Computed properties of Ba4Mg3 (I4/mmm)

The starting structure is a calculated one from the Alexandria database (agm003257805).

Structure relaxed by PBEsol in the program Quantum ESPRESSO. Also run on that structure: r2SCAN (VASP). Relaxed separately: the machine-learned potential MACE-MPA-0.

Computing times, on virtual CPUs of a shared Intel Xeon server
Method | k-points | One run
PBEsol (Quantum ESPRESSO) | 8×8×8 | 2.5 min on 8 CPUs
r2SCAN (VASP) | 8×8×8 | not given
v2-sregTM (VASP) | 8×8×8 | not given
MACE-MPA-0 | n/a | under 1 s on 1 CPU
One run is the wall time to compute the 7-atom cell from scratch, at fixed geometry with those k-points, plus any analysis of its bands, orbitals and charges, which differs between methods.

The density of states is a broadened average over interpolated bands, and can be 20% or more from the value at the Fermi level itself.

The crystal is tetragonal (I4/mmm). Its primitive cell in extended XYZ format, in Å:
7
Lattice="0 -4.2098 0 -4.2098 0 0 2.1049 -2.1049 -16.8152" pbc="T T T"
Mg 0 0 0
Mg -2.105 -2.105 -7.702
Mg 0 -4.21 -9.113
Ba -2.105 -2.105 -11.288
Ba 0 -4.21 -5.527
Ba -2.105 -2.105 -2.153
Ba 0 -4.21 -14.662

At 0 K, PBEsol in the program VASP finds no imaginary vibration at the zone centre.

Property | Method and value
Formation energy (eV/atom) | PBEsol gives −0.020, MACE-MPA-0 gives 0.001
Volume per atom (Å³) | PBEsol gives 42.57, MACE-MPA-0 gives 44.10
Bulk modulus (GPa) | MACE-MPA-0 gives 15
Density of states at E_F (states/eV per atom) | PBEsol gives 0.89, r2SCAN gives 0.80
Highest phonon at Γ (cm⁻¹) | MACE-MPA-0 gives 173

It has no band gap in PBEsol.